ZrV2C2 (R-3m)

ZrV2C2 was derived from TiV2C2 (R-3m) by replacing Ti by Hf, then replacing Hf by Zr.

How was it computed?
The geometry is from r2SCAN (our DFT code, 500 eV cutoff) under symmetry constraints. Values from the hybrid HSE06 (our DFT code), PBEsol (our DFT code) and the machine-learned potential MACE-MPA-0 follow a separate relaxation.

Computing times, on virtual CPUs of a shared AMD EPYC server
Method | k-points | One run
r2SCAN (our DFT code) | 15×15×15 | 52 s on 1 CPU
PBEsol (our DFT code) | 15×15×15 | 39 s on 1 CPU
r2SCAN+SOC (our DFT code) | 15×15×15 | 81 s on 2 CPUs
r2SCAN-L (VASP) | 15×15×15 | not given
HSE06 (our DFT code) | 12×12×12 | 33 s on 8 CPUs
MACE-MPA-0 | n/a | under 1 s on 1 CPU
PBEsol+DMFT (w2dynamics) | 12×12×12 | not given
One run is the wall time to compute the 5-atom cell from scratch, at fixed geometry with those k-points, plus any analysis of its bands, orbitals and charges, which differs between methods. DMFT's k-points and times are for primitive cells, which can have fewer atoms, and one run covers its bands and all the iterations of its loop.

The formation energy's elemental references include diamond-cubic C. HSE06 tends to make a metal's bands too wide and its moments too large, so a GGA is often nearer to measurement. The density of states is a broadened average over interpolated bands, and can be 20% or more from the value at the Fermi level itself.

Where are the atoms?
Trigonal, R-3m (No. 166, hexagonal axes), with a = 3.063 Å, c = 21.804 Å
C 6c (0, 0, 0.4027)
Zr 3a (0, 0, 0)
V 6c (0, 0, 0.2183)

What does the calculation predict?
Property | r2SCAN | HSE06 | PBEsol | MACE-MPA-0
Formation energy (eV/atom) | −0.652 | −0.663 | −0.571 | −0.501
Volume per atom (Å³) | 11.81 | 11.55 | 11.56 | 11.84
Bulk modulus (GPa) | n/a | 234 | 218 | 189
Density of states at E_F (states/eV per atom) | 0.38 | 0.25 | 0.43 | n/a
Shear modulus (GPa) | n/a | 121 | 110 | 67
Debye temperature from elasticity (K) | n/a | 645 | 617 | 485
Highest phonon at Γ (cm⁻¹) | 602 | 643 | 617 | 502

It has no band gap in r2SCAN, and the states at the Fermi level are mainly V d. It has none in HSE06 either. Dynamical mean-field theory (PBEsol+DMFT in w2dynamics; U = 4.9 eV and J = 0.64 eV on V d) describes the paramagnet at 600 K. Such results depend on U and J. The paramagnet is a Fermi liquid. It has a mass enhancement of 1.2 and no large unscreened d moment.

What is known of its stability?
At 0 K, r2SCAN finds no imaginary vibration at the zone centre.